Hf2Zr4TaNbC8 (P-1)

This crystal was derived from HfZr2NbC4 (C2/m; itself made from HfC by substitution) by replacing 50% of the Nb by Ta in an ordered pattern.

How was it computed?
VASP relaxed the cell in r2SCAN, with PBE PAW potentials (C, Zr_sv, Nb_sv, Hf_pv, Ta_pv), a 520 eV cutoff, Gaussian smearing of 0.1 eV. A copy was also relaxed with PBE (GPAW) and the machine-learned potential MACE-MPA-0.

Computing times, on virtual CPUs of a shared server
Method | k-points | One run
r2SCAN (VASP) | 6×6×6 | not given
r2SCAN (GPAW) | 6×6×6 | 14 min on 8 CPUs
PBE (GPAW) | 6×6×6 | 6.9 min on 8 CPUs
r2SCAN+rVV10 (VASP) | 6×6×6 | not given
MACE-MPA-0 | n/a | under 1 s on 1 CPU
One run is the wall time to compute the 16-atom cell from scratch, at fixed geometry with those k-points, plus any analysis of its bands, orbitals and charges, which differs between methods.

The density of states is a broadened average over interpolated bands, and can be 20% or more from the value at the Fermi level itself. The formation energy's elemental references include diamond-cubic C.

Where are the atoms?
data_Hf2Zr4TaNbC8
_symmetry_space_group_name_H-M 'P-1'
_symmetry_Int_Tables_number 2
_cell_length_a 5.673
_cell_length_b 6.54
_cell_length_c 6.54
_cell_angle_alpha 60
_cell_angle_beta 73.18
_cell_angle_gamma 89.95
loop_
_atom_site_label
_atom_site_fract_x
_atom_site_fract_y
_atom_site_fract_z
C1 0.7568 0.1239 0.2452
C2 0.2417 0.3769 0.2557
C3 0.2394 0.372 0.7501
C4 0.2399 0.8698 0.2522
Zr1 0.4974 0.2489 0.0004
Zr2 0.5022 0.2506 0.4999
Ta1 0 0.5 0.5
Nb1 0 0 0
Hf1 0 0 0.5
Hf2 0 0.5 0

What is known of its stability?
At 0 K, MACE-MPA-0 finds no imaginary vibration at the zone centre.

What does the calculation predict?
Property | Method and value
Formation energy (eV/atom) | r2SCAN gives −1.042, PBE gives −0.908, MACE-MPA-0 gives −0.876
Volume per atom (Å³) | r2SCAN gives 12.38, PBE gives 12.40, MACE-MPA-0 gives 12.49
Bulk modulus (GPa) | MACE-MPA-0 gives 298
Density of states within 0.4 eV of E_F (states/eV per atom) | r2SCAN gives 0.20, PBE gives 0.22

It has no band gap in r2SCAN.